Crystal record: NbMoAs2 (P63/mmc)

This crystal was derived from WMoAs2 (P63/mmc; itself made from MoN by substitution) by replacing W by Nb.

PBEsol: plane-wave DFT (our DFT code), gave the structure
PET-MAD-S 1.6: machine-learned potential, relaxed for itself
r2SCAN: meta-GGA DFT (our DFT code), relaxed for itself
BLYP: plane-wave DFT (VASP), relaxed for itself

Computing times, on virtual CPUs of a shared Intel Xeon (Granite Rapids) server
Method | k-points | One run
PBEsol (our DFT code) | 13×13×3 | 46 s on 1 CPU
BLYP (VASP) | 13×13×3 | not given
r2SCAN (our DFT code) | 13×13×3 | 36 s on 1 CPU
PET-MAD-S 1.6 | n/a | under 1 s on 1 CPU
One run is the wall time to compute the 8-atom cell from scratch, at fixed geometry with those k-points, plus any analysis of its bands, orbitals and charges, which differs between methods.

The density of states is a broadened average over interpolated bands, and can be 20% or more from the value at the Fermi level itself. The resistivity is only the part that phonons cause in a perfect, ordered crystal, by the Boltzmann equation with harmonic phonons and no thermal expansion. In tests, half of 39 compounds measured 1.2 to 2 times PBEsol's, in part from their defects. A third measured more, carbides often several times as much, and a few somewhat less. The mean over directions is the inverse of the mean conductivity, and is near a polycrystal's value.

The crystal is hexagonal, P63/mmc (No. 194), with a = 3.330 Å, c = 13.660 Å. Its sites are As 4f (1/3, 2/3, 0.1289); Mo 2b (0, 0, 1/4); Nb 2a (0, 0, 0).

At 0 K, PBEsol finds no imaginary vibration in a supercell of 144 atoms.

Formation energy (eV/atom): PBEsol gives −0.497, PET-MAD-S 1.6 gives −0.506, r2SCAN gives −0.499
Volume per atom (Å³): PBEsol gives 16.40, PET-MAD-S 1.6 gives 16.79, r2SCAN gives 16.81, BLYP gives 18.02
Resistivity from phonons at 300 K (mean over directions), in μΩ cm: PBEsol gives 26.7
Bulk modulus (GPa): PBEsol gives 187, PET-MAD-S 1.6 gives 161, r2SCAN gives 180
Density of states at E_F (states/eV per atom): PBEsol gives 0.50, r2SCAN gives 0.51, BLYP gives 0.60
Shear modulus (GPa): PBEsol gives 113, PET-MAD-S 1.6 gives 118, r2SCAN gives 111

It has no band gap in PBEsol, and the states at the Fermi level are mainly Nb d and Mo d.